Relaxed structures: Si4C

Films of Si4C with (11-20) faces were cut to different thicknesses. Each has the bulk's composition, and bare surfaces. The in-plane lattice was held at the bulk's, and all atoms relaxed.

Si4C (R3m), relaxed in r2SCAN (VASP):
{"group": "R3m", "cell": {"a": 3.529, "c": 44.281}, "sites": [["C", "3a", 0, 0, 0.1066], ["C", "3a", 0, 0, 0.4951], ["Si", "3a", 0, 0, 0.1491], ["Si", "3a", 0, 0, 0.3005], ["Si", "3a", 0, 0, 0.3531], ["Si", "3a", 0, 0, 0.5382], ["Si", "3a", 0, 0, 0.7077], ["Si", "3a", 0, 0, 0.7605], ["Si", "3a", 0, 0, 0.8934], ["Si", "3a", 0, 0, 0.9458]]}

Si4C (R3m), relaxed in PBEsol (Quantum ESPRESSO):
{"group": "R3m", "cell": {"a": 3.492, "c": 44.554}, "sites": [["C", "3a", 0, 0, 0.5054], ["C", "3a", 0, 0, 0.8933], ["Si", "3a", 0, 0, 0.0547], ["Si", "3a", 0, 0, 0.1067], ["Si", "3a", 0, 0, 0.2388], ["Si", "3a", 0, 0, 0.2914], ["Si", "3a", 0, 0, 0.4627], ["Si", "3a", 0, 0, 0.647], ["Si", "3a", 0, 0, 0.6991], ["Si", "3a", 0, 0, 0.8509]]}

The (11-20) surface of Si4C (R3m), 3.5 Å film, relaxed in r2SCAN (VASP):
20
Lattice="14.9016 -0.0349 0 -0.8213 6.0559 0 0 0 14.746" pbc="T T F"
Si 12.938 4.546 6.008
Si 1.523 1.541 6.094
Si 10.209 1.743 6.1
Si -0.059 5.558 7
Si 3.546 2.07 7.165
Si 12.142 2.639 7.179
Si 8.863 3.064 7.337
C 4.224 3.729 7.289
C 6.68 5.707 7.33
Si 9.273 0.036 7.409
Si 6.404 1.032 7.377
C 7.091 2.679 7.416
Si 5.993 4.06 7.369
C 4.635 0.702 7.457
Si 3.135 5.098 7.581
Si 11.732 5.667 7.567
Si 0.352 2.53 7.746
Si 9.799 4.771 8.646
Si 13.349 1.518 8.738
Si 1.112 4.569 8.652

The (11-20) surface of Si4C (R3m), 3.5 Å film, relaxed in PBEsol (Quantum ESPRESSO):
20
Lattice="14.9877 -0.0017 0 -0.8127 5.9927 0 0 0 14.746" pbc="T T F"
Si 13.056 4.511 6.025
Si 1.515 1.597 6.067
Si 10.422 1.59 6.146
Si -0.14 5.639 7.074
Si 3.552 2.044 7.173
Si 8.955 2.954 7.252
C 4.27 3.682 7.332
Si 11.67 5.832 7.323
C 4.676 0.685 7.414
Si 6.454 0.987 7.365
C 7.173 2.618 7.351
Si 12.076 2.836 7.423
Si 6.048 3.983 7.381
C 6.766 5.614 7.395
Si 8.548 5.951 7.494
Si 3.146 5.041 7.573
Si 0.266 2.642 7.672
Si 10.016 4.586 8.6
Si 13.462 1.515 8.721
Si 1.108 4.593 8.679

The (11-20) surface of Si4C (R3m), 5.2 Å film, relaxed in r2SCAN (VASP):
30
Lattice="14.9016 -0.0349 0 -0.8213 6.0559 0 0 0 16.492" pbc="T T F"
Si 1.587 1.506 5.945
Si 9.747 2.474 5.994
Si 12.744 4.961 6.008
Si 0.033 5.509 6.732
Si 11.986 2.869 6.769
Si 9.258 0.369 6.901
Si 6.203 3.887 6.94
Si 3.624 1.793 7.025
C 4.368 3.51 7.431
C 6.72 5.744 7.42
C 4.568 0.611 8.246
Si 6.411 0.926 8.246
Si 13.213 1.546 8.246
Si 0.714 1.798 8.246
C 7.013 2.742 8.246
Si 8.902 2.788 8.246
Si 1.095 4.142 8.246
Si 3.309 4.81 8.246
Si 9.689 5.036 8.246
Si 11.96 5.241 8.246
C 4.368 3.51 9.061
C 6.72 5.744 9.072
Si 3.624 1.793 9.467
Si 9.258 0.369 9.591
Si 6.203 3.887 9.552
Si 11.986 2.869 9.723
Si 0.033 5.509 9.76
Si 1.587 1.506 10.547
Si 9.747 2.474 10.498
Si 12.744 4.961 10.484

The (11-20) surface of Si4C (R3m), 5.2 Å film, relaxed in PBEsol (Quantum ESPRESSO):
30
Lattice="14.9877 -0.0017 0 -0.8127 5.9927 0 0 0 16.492" pbc="T T F"
Si 1.6 1.512 5.951
Si 9.785 2.555 5.985
Si 12.834 4.97 6.011
Si 12.031 2.881 6.803
Si 0.045 5.451 6.78
Si 9.315 0.419 6.893
Si 6.267 3.865 6.939
Si 3.657 1.776 7.022
C 4.435 3.472 7.441
C 6.792 5.702 7.435
C 4.596 0.601 8.246
Si 6.441 0.932 8.246
Si 13.272 1.509 8.246
Si 0.682 1.7 8.246
C 7.063 2.727 8.246
Si 8.947 2.751 8.246
Si 1.133 4.03 8.246
Si 3.344 4.753 8.246
Si 9.749 5.001 8.246
Si 12.028 5.149 8.246
C 4.435 3.472 9.051
C 6.792 5.702 9.057
Si 3.657 1.776 9.47
Si 9.315 0.419 9.599
Si 6.267 3.865 9.553
Si 12.031 2.881 9.689
Si 0.045 5.451 9.712
Si 1.6 1.512 10.541
Si 9.785 2.555 10.507
Si 12.834 4.97 10.481

The (11-20) surface of Si4C (R3m), 7.0 Å film, relaxed in r2SCAN (VASP):
40
Lattice="14.9016 -0.0349 0 -0.8213 6.0559 0 0 0 18.238" pbc="T T F"
Si 12.752 4.981 5.786
Si 1.743 1.48 5.861
Si 9.688 2.43 5.881
Si 11.985 2.911 6.558
Si 0.076 5.497 6.579
Si 9.119 0.331 6.772
Si 3.742 1.859 7.098
C 4.329 3.597 7.066
C 6.604 5.789 7.062
Si 6.061 4.036 7.221
Si 0.624 1.97 7.927
Si 11.901 5.373 8.03
Si 13.173 1.633 8.121
Si 8.881 2.939 8.081
C 4.637 0.652 8.226
Si 6.52 0.871 8.199
C 6.985 2.787 8.207
Si 3.437 4.7 8.25
Si 9.577 5.151 8.223
Si 1.108 4.268 8.255
Si 1.519 1.24 9.983
Si 3.848 1.672 9.988
Si 9.987 2.123 10.015
C 4.227 3.68 10.012
Si 6.11 3.899 10.039
C 6.575 5.815 10.031
Si 12.762 4.661 10.117
Si 12.311 2.345 10.208
Si 8.471 5.967 10.157
Si 0.213 4.998 10.311
Si 6.472 1.008 11.017
Si 3.332 4.887 11.14
C 4.74 0.569 11.172
C 7.015 2.761 11.176
Si 8.708 3.359 11.466
Si 0.486 2.47 11.659
Si 11.574 5.938 11.68
Si 1.332 4.508 12.377
Si 9.277 5.458 12.357
Si 13.162 1.953 12.452

The (11-20) surface of Si4C (R3m), 7.0 Å film, relaxed in PBEsol (Quantum ESPRESSO):
40
Lattice="14.9877 -0.0017 0 -0.8127 5.9927 0 0 0 18.238" pbc="T T F"
Si 1.793 1.461 5.82
Si 12.867 5.018 5.774
Si 9.724 2.522 5.89
Si 12.041 2.983 6.6
Si 0.1 5.452 6.622
Si 9.166 0.406 6.78
Si 3.762 1.831 7.114
C 4.368 3.567 7.052
C 6.663 5.763 7.058
Si 6.104 4.013 7.199
Si 0.64 1.871 7.9
Si 13.253 1.609 8.088
Si 8.893 2.919 8.115
Si 11.984 5.266 8.05
Si 9.644 5.133 8.219
C 4.668 0.636 8.255
Si 6.563 0.852 8.261
C 6.996 2.786 8.271
Si 1.139 4.179 8.279
Si 3.481 4.64 8.279
Si 1.545 1.182 9.959
Si 3.887 1.644 9.959
Si 10.051 2.137 10.019
C 4.261 3.632 9.983
Si 6.157 3.848 9.977
C 6.589 5.782 9.967
Si 12.847 4.605 10.15
Si 8.487 5.915 10.123
Si 12.39 2.27 10.188
Si 0.234 4.868 10.338
Si 6.51 1.016 11.039
Si 3.355 4.828 11.124
C 4.774 0.571 11.186
C 7.069 2.767 11.18
Si 8.76 3.402 11.458
Si 0.506 2.456 11.616
Si 11.635 5.979 11.638
Si 9.318 5.518 12.348
Si 1.387 4.457 12.418
Si 13.273 2.022 12.464
